Relaxed structures: Rb2TeCl6

Films of Rb2TeCl6 with (101) faces were cut to different thicknesses. Each has the bulk's composition, and bare surfaces. Indices refer to the conventional cell of the ordered crystal (I4/m). The in-plane lattice was held at the bulk's, and all atoms relaxed.

Rb2TeCl6 (I4/m), relaxed in HSE06 (VASP):
{"group": "I4/m", "cell": {"a": 7.364, "c": 10.634}, "sites": [["Cl", "4e", 0, 0, 0.2387], ["Cl", "8h", 0.2076, 0.2746, 0], ["Rb", "4d", 0, 0.5, 0.25], ["Te", "2a", 0, 0, 0]]}

The (101) surface of Rb2TeCl6 (I4/m), 5.9 Å film, relaxed in HSE06 (VASP):
9
Lattice="7.4165 -0.0038 0 -3.6603 6.3988 0 0 0 16.2125" pbc="T T F"
Cl -1.566 3.041 6.661
Cl 2.025 3.506 6.653
Cl -0.169 6.377 6.664
Rb 0.067 0.029 6.937
Te 0.1 4.304 8.106
Rb 3.794 2.18 9.275
Cl 0.369 2.23 9.548
Cl -1.824 5.101 9.56
Cl 1.767 5.566 9.552

The (101) surface of Rb2TeCl6 (I4/m), 5.9 Å film, relaxed in PBEsol (VASP):
9
Lattice="7.2427 -0.0001 0 -3.5713 6.2433 0 0 0 16.2125" pbc="T T F"
Cl 2.006 3.36 6.646
Cl 3.449 0.039 6.661
Cl -1.599 2.976 6.658
Rb 0.066 0.026 6.936
Te 0.1 4.2 8.106
Rb 3.706 2.131 9.276
Cl 0.323 2.118 9.552
Cl -1.806 5.041 9.567
Cl 1.8 5.425 9.555

The (101) surface of Rb2TeCl6 (I4/m), 5.9 Å film, relaxed in r2SCAN (VASP):
9
Lattice="7.2966 -0.0003 0 -3.5981 6.2901 0 0 0 16.2125" pbc="T T F"
Cl 1.974 3.31 6.639
Cl 3.563 0.036 6.655
Cl -1.653 3.076 6.652
Rb 0.067 0.028 6.888
Te 0.101 4.232 8.106
Rb 3.733 2.145 9.324
Cl 0.236 2.137 9.558
Cl -1.773 5.153 9.574
Cl 1.854 5.387 9.561

The (101) surface of Rb2TeCl6 (I4/m), 11.8 Å film, relaxed in HSE06 (VASP):
18
Lattice="7.4165 -0.0038 0 -3.6603 6.3988 0 0 0 22.112" pbc="T T F"
Cl 3.556 0.025 6.599
Cl -1.537 3.088 6.582
Cl 2.067 3.521 6.573
Rb 0.115 0.057 6.906
Te 0.148 4.334 7.981
Cl 0.391 2.278 9.484
Cl -1.743 5.139 9.508
Cl 1.81 5.556 9.492
Rb 3.838 2.205 9.589
Rb 0.123 4.308 12.523
Cl 2.151 0.956 12.62
Cl 5.705 1.373 12.604
Cl 3.57 4.234 12.628
Te 3.813 2.178 14.131
Rb 0.09 0.06 15.206
Cl 4.065 0.088 15.513
Cl 1.894 2.991 15.539
Cl -1.918 3.428 15.53

The (101) surface of Rb2TeCl6 (I4/m), 11.8 Å film, relaxed in PBEsol (VASP):
18
Lattice="7.2427 -0.0001 0 -3.5713 6.2433 0 0 0 22.112" pbc="T T F"
Cl 3.498 0.074 6.674
Cl -1.617 3.005 6.669
Cl 2.027 3.335 6.652
Rb 0.084 0.036 6.976
Te 0.12 4.212 8.059
Rb 3.73 2.142 9.599
Cl 0.302 2.157 9.568
Cl -1.737 5.076 9.589
Cl 1.816 5.382 9.575
Cl 2.056 0.976 12.537
Cl 5.609 1.282 12.523
Rb 0.142 4.215 12.513
Cl 3.57 4.201 12.544
Te 3.752 2.146 14.053
Rb 0.116 0.078 15.136
Cl 3.945 0.04 15.438
Cl -1.754 3.353 15.443
Cl 1.844 3.022 15.46

The (101) surface of Rb2TeCl6 (I4/m), 11.8 Å film, relaxed in r2SCAN (VASP):
18
Lattice="7.2966 -0.0003 0 -3.5981 6.2901 0 0 0 22.112" pbc="T T F"
Cl 3.64 0.067 6.627
Cl -1.66 3.121 6.626
Cl 1.995 3.277 6.618
Rb 0.092 0.048 6.899
Te 0.129 4.249 8.029
Cl 0.213 2.184 9.549
Cl 1.879 5.351 9.548
Rb 3.765 2.159 9.599
Cl -1.698 5.203 9.556
Rb 0.135 4.246 12.513
Cl 2.021 1.055 12.564
Cl 5.598 1.202 12.556
Cl 3.687 4.221 12.563
Te 3.771 2.157 14.083
Rb 0.11 0.068 15.213
Cl 3.858 0.048 15.485
Cl 1.905 3.128 15.494
Cl -1.737 3.285 15.486

The (101) surface of Rb2TeCl6 (I4/m), 17.7 Å film, relaxed in HSE06 (VASP):
27
Lattice="7.4165 -0.0038 0 -3.6603 6.3988 0 0 0 28.0115" pbc="T T F"
Cl -1.607 3.129 6.527
Cl 2.003 3.501 6.462
Cl 3.548 0.044 6.576
Rb 0.095 0.021 6.831
Te 0.122 4.32 7.919
Cl 0.351 2.242 9.378
Cl 1.824 5.483 9.434
Rb 3.824 2.192 9.5
Cl -1.734 5.133 9.479
Cl 2.145 1.082 12.517
Cl 5.716 1.408 12.476
Rb 0.156 4.347 12.488
Cl 3.65 4.335 12.643
Te 3.861 2.209 14.006
Cl 4.071 0.082 15.369
Rb 0.15 0.074 15.524
Cl 2.006 3.009 15.536
Cl -1.84 3.339 15.495
Rb 3.898 2.225 18.512
Cl -1.621 5.686 18.533
Cl -0.045 2.179 18.633
Cl 2.238 5.333 18.577
Te 0.183 0.101 20.093
Rb 0.211 4.4 21.181
Cl 4.173 4.373 21.435
Cl 5.719 0.916 21.549
Cl 1.912 1.292 21.484

The (101) surface of Rb2TeCl6 (I4/m), 17.7 Å film, relaxed in PBEsol (VASP):
27
Lattice="7.2427 -0.0001 0 -3.5713 6.2433 0 0 0 28.0115" pbc="T T F"
Cl 1.983 3.329 6.621
Cl 3.472 0.077 6.686
Cl -1.662 3.011 6.68
Rb 0.066 0.02 6.974
Te 0.097 4.203 8.056
Cl 0.288 2.14 9.549
Rb 3.712 2.136 9.594
Cl -1.74 5.07 9.611
Cl 1.813 5.352 9.566
Cl 5.577 1.285 12.45
Rb 0.138 4.235 12.521
Cl 1.994 1.04 12.57
Cl 3.582 4.265 12.602
Te 3.771 2.157 14.006
Cl 3.96 0.05 15.41
Cl -1.693 3.275 15.441
Rb 0.162 0.08 15.49
Cl 1.966 3.03 15.561
Rb 3.831 2.179 18.417
Cl 2.158 5.206 18.446
Cl -1.531 5.488 18.401
Cl 0.012 2.175 18.462
Te 0.203 0.112 19.956
Rb 0.234 4.295 21.038
Cl 1.962 1.303 21.332
Cl 4.071 4.238 21.325
Cl 5.56 0.986 21.39

The (101) surface of Rb2TeCl6 (I4/m), 17.7 Å film, relaxed in r2SCAN (VASP):
27
Lattice="7.2966 -0.0003 0 -3.5981 6.2901 0 0 0 28.0115" pbc="T T F"
Cl 3.603 0.076 6.604
Cl -1.665 3.11 6.597
Cl 1.99 3.304 6.566
Rb 0.087 0.04 6.866
Te 0.122 4.248 7.995
Cl 0.236 2.177 9.501
Cl -1.706 5.179 9.536
Cl 1.872 5.356 9.513
Rb 3.76 2.164 9.553
Cl 2.022 1.076 12.543
Cl 5.623 1.233 12.497
Rb 0.153 4.262 12.5
Cl 3.692 4.27 12.563
Te 3.799 2.173 14.006
Cl 3.907 0.077 15.449
Rb 0.149 0.085 15.512
Cl 1.976 3.113 15.515
Cl -1.72 3.271 15.469
Cl 0.066 2.17 18.511
Rb 3.839 2.183 18.459
Cl 2.129 5.281 18.498
Cl -1.59 5.458 18.475
Te 0.18 0.099 20.016
Rb 0.215 4.307 21.146
Cl 5.609 1.043 21.446
Cl 1.967 1.237 21.415
Cl 3.996 4.271 21.407
